Relaxed structures: Zr2N

Biaxial strain was applied to Zr2N in the (001) plane. Positive strain is tensile. The atoms and the rest of the lattice relaxed, so that the only stress is the imposed one.

Zr2N (P42/mnm), -1.5% biaxial strain in the (001) plane, relaxed in PBEsol (VASP):
{"group": "P4_2/mnm", "cell": {"a": 5.291, "c": 3.304}, "sites": [["N", "2a", 0, 0, 0], ["Zr", "4f", 0.2045, 0.7955, 0.5]]}

Zr2N (P42/mnm), -3% biaxial strain in the (001) plane, relaxed in PBEsol (VASP):
{"group": "P4_2/mnm", "cell": {"a": 5.21, "c": 3.338}, "sites": [["N", "2a", 0, 0, 0], ["Zr", "4f", 0.2048, 0.7952, 0.5]]}

Zr2N (P42/mnm), -4.5% biaxial strain in the (001) plane, relaxed in PBEsol (VASP):
{"group": "P4_2/mnm", "cell": {"a": 5.13, "c": 3.378}, "sites": [["N", "2a", 0, 0, 0], ["Zr", "4f", 0.2048, 0.7952, 0.5]]}

Zr2N (P42/mnm), -4.5% biaxial strain in the (001) plane, other dimensions held, relaxed in PBEsol (VASP):
{"group": "P4_2/mnm", "cell": {"a": 5.13, "c": 3.275}, "sites": [["N", "2a", 0, 0, 0], ["Zr", "4f", 0.205, 0.795, 0.5]]}
